Relaxed structures: Si2GeSn

Hydrostatic pressure was applied to Si2GeSn. The atoms and the lattice relaxed at each pressure.

Si2GeSn (R3m), relaxed in OFR2 (VASP):
{"group": "R3m", "cell": {"a": 4.053, "c": 20.051}, "sites": [["Ge", "3a", 0, 0, 0.757], ["Si", "3a", 0, 0, 0.244], ["Si", "3a", 0, 0, 0.8758], ["Sn", "3a", 0, 0, 0.3732]]}

Si2GeSn (R3m), at 2 GPa, relaxed in r2SCAN (VASP):
{"group": "R3m", "cell": {"a": 4.037, "c": 19.978}, "sites": [["Ge", "3a", 0, 0, 0.7572], ["Si", "3a", 0, 0, 0.2439], ["Si", "3a", 0, 0, 0.8759], ["Sn", "3a", 0, 0, 0.373]]}

Si2GeSn (R3m), at 2 GPa, relaxed in PBEsol (Quantum ESPRESSO):
{"group": "R3m", "cell": {"a": 4.023, "c": 19.929}, "sites": [["Ge", "3a", 0, 0, 0.2425], ["Si", "3a", 0, 0, 0.1237], ["Si", "3a", 0, 0, 0.7563], ["Sn", "3a", 0, 0, 0.6274]]}

Si2GeSn (R3m), at 2 GPa, relaxed in WC (GPAW):
{"group": "R3m", "cell": {"a": 4.026, "c": 19.96}, "sites": [["Ge", "3a", 0, 0, 0.7573], ["Si", "3a", 0, 0, 0.2438], ["Si", "3a", 0, 0, 0.8764], ["Sn", "3a", 0, 0, 0.3725]]}

Si2GeSn (R3m), at 2 GPa, relaxed in OFR2 (VASP):
{"group": "R3m", "cell": {"a": 4.017, "c": 19.892}, "sites": [["Ge", "3a", 0, 0, 0.2428], ["Si", "3a", 0, 0, 0.124], ["Si", "3a", 0, 0, 0.7561], ["Sn", "3a", 0, 0, 0.6271]]}

Si2GeSn (R3m), at 4 GPa, relaxed in r2SCAN (VASP):
{"group": "R3m", "cell": {"a": 4.004, "c": 19.835}, "sites": [["Ge", "3a", 0, 0, 0.2426], ["Si", "3a", 0, 0, 0.1239], ["Si", "3a", 0, 0, 0.7562], ["Sn", "3a", 0, 0, 0.6273]]}

Si2GeSn (R3m), at 4 GPa, relaxed in PBEsol (Quantum ESPRESSO):
{"group": "R3m", "cell": {"a": 3.988, "c": 19.787}, "sites": [["Ge", "3a", 0, 0, 0.7577], ["Si", "3a", 0, 0, 0.2435], ["Si", "3a", 0, 0, 0.8765], ["Sn", "3a", 0, 0, 0.3723]]}

Si2GeSn (R3m), at 4 GPa, relaxed in WC (GPAW):
{"group": "R3m", "cell": {"a": 3.991, "c": 19.817}, "sites": [["Ge", "3a", 0, 0, 0.2424], ["Si", "3a", 0, 0, 0.1234], ["Si", "3a", 0, 0, 0.7564], ["Sn", "3a", 0, 0, 0.6278]]}

Si2GeSn (R3m), at 4 GPa, relaxed in OFR2 (VASP):
{"group": "R3m", "cell": {"a": 3.984, "c": 19.753}, "sites": [["Ge", "3a", 0, 0, 0.7575], ["Si", "3a", 0, 0, 0.2437], ["Si", "3a", 0, 0, 0.8762], ["Sn", "3a", 0, 0, 0.3726]]}

Si2GeSn (R3m), at 8 GPa, relaxed in r2SCAN (VASP):
{"group": "R3m", "cell": {"a": 3.946, "c": 19.593}, "sites": [["Ge", "3a", 0, 0, 0.7578], ["Si", "3a", 0, 0, 0.2435], ["Si", "3a", 0, 0, 0.8764], ["Sn", "3a", 0, 0, 0.3723]]}

Si2GeSn (R3m), at 8 GPa, relaxed in PBEsol (Quantum ESPRESSO):
{"group": "R3m", "cell": {"a": 3.927, "c": 19.546}, "sites": [["Ge", "3a", 0, 0, 0.7583], ["Si", "3a", 0, 0, 0.2432], ["Si", "3a", 0, 0, 0.8769], ["Sn", "3a", 0, 0, 0.3717]]}

Si2GeSn (R3m), at 8 GPa, relaxed in WC (GPAW):
{"group": "R3m", "cell": {"a": 3.931, "c": 19.577}, "sites": [["Ge", "3a", 0, 0, 0.7581], ["Si", "3a", 0, 0, 0.2433], ["Si", "3a", 0, 0, 0.877], ["Sn", "3a", 0, 0, 0.3716]]}

Si2GeSn (R3m), at 8 GPa, relaxed in OFR2 (VASP):
{"group": "R3m", "cell": {"a": 3.928, "c": 19.521}, "sites": [["Ge", "3a", 0, 0, 0.7579], ["Si", "3a", 0, 0, 0.2435], ["Si", "3a", 0, 0, 0.8765], ["Sn", "3a", 0, 0, 0.3721]]}
